Relaxed structures: Al3As2Sb

In Al3As2Sb, every Sb atom was replaced by P or Bi. Each began in the structure of Al3As2Sb, and the atoms and the lattice relaxed within its symmetry.

Al3As2P (P3m1), relaxed in PBEsol (Quantum ESPRESSO):
{"group": "P3m1", "cell": {"a": 3.963, "c": 9.709}, "sites": [["Al", "1a", 0, 0, 0.9935], ["Al", "1b", "1/3", "2/3", 0.6731], ["Al", "1c", "2/3", "1/3", 0.3333], ["As", "1b", "1/3", "2/3", 0.4202], ["As", "1c", "2/3", "1/3", 0.0807], ["P", "1a", 0, 0, 0.7493]]}

Al3As2Bi (P3m1), relaxed in PBEsol (Quantum ESPRESSO):
{"group": "P3m1", "cell": {"a": 4.162, "c": 10.252}, "sites": [["Al", "1a", 0, 0, 0.0194], ["Al", "1b", "1/3", "2/3", 0.6456], ["Al", "1c", "2/3", "1/3", 0.3331], ["As", "1b", "1/3", "2/3", 0.4059], ["As", "1c", "2/3", "1/3", 0.0923], ["Bi", "1a", 0, 0, 0.7537]]}

Al3As2Bi (P3m1), relaxed in r2SCAN (VASP):
{"group": "P3m1", "cell": {"a": 4.166, "c": 10.253}, "sites": [["Al", "1a", 0, 0, 0.0187], ["Al", "1b", "1/3", "2/3", 0.6464], ["Al", "1c", "2/3", "1/3", 0.333], ["As", "1b", "1/3", "2/3", 0.4064], ["As", "1c", "2/3", "1/3", 0.0923], ["Bi", "1a", 0, 0, 0.7532]]}

Al3As2Bi (P3m1), held on the lattice of Al3As2Sb, relaxed in PBEsol (Quantum ESPRESSO):
{"group": "P3m1", "cell": {"a": 4.124, "c": 10.125}, "sites": [["Al", "1a", 0, 0, 0.0196], ["Al", "1b", "1/3", "2/3", 0.6458], ["Al", "1c", "2/3", "1/3", 0.3334], ["As", "1b", "1/3", "2/3", 0.4053], ["As", "1c", "2/3", "1/3", 0.0919], ["Bi", "1a", 0, 0, 0.7541]]}

Al3As2Bi (P3m1), held on the lattice of Al3As2Sb, relaxed in r2SCAN (VASP):
{"group": "P3m1", "cell": {"a": 4.132, "c": 10.147}, "sites": [["Al", "1a", 0, 0, 0.0191], ["Al", "1b", "1/3", "2/3", 0.6463], ["Al", "1c", "2/3", "1/3", 0.3332], ["As", "1b", "1/3", "2/3", 0.4059], ["As", "1c", "2/3", "1/3", 0.092], ["Bi", "1a", 0, 0, 0.7536]]}
